Relaxed structures: TiNbFe4

Films of TiNbFe4 with (10-10) faces were cut to different thicknesses. Each has the bulk's composition, and bare surfaces. The in-plane lattice was held at the bulk's, and all atoms relaxed.

TiNbFe4 (P-3m1), spin-polarized, relaxed in PBEsol (doubtful):
{"group": "P-3m1", "cell": {"a": 4.667, "c": 7.698}, "sites": [["Fe", "1a", 0, 0, 0], ["Fe", "1b", 0, 0, 0.5], ["Fe", "6i", 0.1707, 0.3414, 0.248], ["Nb", "2d", "1/3", "2/3", 0.5712], ["Ti", "2d", "1/3", "2/3", 0.9399]]}

The (10-10) surface of TiNbFe4 (P-3m1), 4.0 Å film, spin-polarized, relaxed in PBEsol (doubtful):
12
Lattice="4.6672 0 0 0 7.6975 0 0 0 15.7602" pbc="T T F"
Fe 2.334 5.718 6.481
Nb 0 4.231 6.641
Ti 0 7.147 6.623
Fe 1.139 1.869 7.161
Fe 3.528 1.869 7.161
Fe 2.334 0 7.88
Fe 2.334 3.849 7.88
Fe 1.139 5.828 8.6
Fe 3.528 5.828 8.6
Ti 0 0.55 9.137
Nb 0 3.466 9.12
Fe 2.334 1.979 9.279

The (10-10) surface of TiNbFe4 (P-3m1), 8.1 Å film, spin-polarized, relaxed in PBEsol:
24
Lattice="4.6672 0 0 0 7.6975 0 0 0 19.8023" pbc="T T F"
Fe 2.334 5.784 6.509
Nb 0 4.328 6.658
Ti 0 7.252 6.653
Fe 1.12 1.912 7.218
Fe 3.548 1.912 7.218
Fe 2.334 0.021 7.791
Fe 2.334 3.825 7.751
Fe 1.144 5.793 8.541
Fe 3.523 5.793 8.541
Ti 0 0.454 9.268
Fe 2.334 1.912 9.253
Nb 0 3.314 9.276
Nb 2.334 4.384 10.527
Fe 0 5.785 10.549
Ti 2.334 7.243 10.534
Fe 1.189 1.904 11.261
Fe 3.478 1.904 11.261
Fe 0 7.676 12.011
Fe 0 3.872 12.051
Fe 1.214 5.785 12.585
Fe 3.453 5.785 12.585
Ti 2.334 0.446 13.149
Nb 2.334 3.37 13.144
Fe 0 1.913 13.294

The (10-10) surface of TiNbFe4 (P-3m1), 12.1 Å film, spin-polarized, relaxed in PBEsol (doubtful):
36
Lattice="4.6672 0 0 0 7.6975 0 0 0 23.8444" pbc="T T F"
Fe 2.334 5.782 6.503
Ti 0 7.254 6.648
Nb 0 4.342 6.66
Fe 1.123 1.911 7.199
Fe 3.545 1.911 7.199
Fe 2.334 0.025 7.814
Fe 2.334 3.821 7.767
Fe 1.15 5.791 8.547
Fe 3.517 5.791 8.547
Fe 2.334 1.916 9.249
Ti 0 0.454 9.263
Nb 0 3.299 9.267
Fe 0 5.791 10.536
Nb 2.334 4.403 10.572
Ti 2.334 7.227 10.582
Fe 1.202 1.909 11.232
Fe 3.465 1.909 11.232
Fe 0 0 11.922
Fe 0 3.849 11.922
Fe 1.202 5.789 12.612
Fe 3.465 5.789 12.612
Ti 2.334 0.47 13.262
Fe 0 1.906 13.308
Nb 2.334 3.294 13.272
Nb 0 4.398 14.578
Fe 2.334 5.782 14.596
Ti 0 7.243 14.582
Fe 1.15 1.906 15.297
Fe 3.517 1.906 15.297
Fe 2.334 7.672 16.03
Fe 2.334 3.876 16.077
Fe 1.123 5.787 16.645
Fe 3.545 5.787 16.645
Ti 0 0.443 17.196
Nb 0 3.356 17.184
Fe 2.334 1.916 17.341
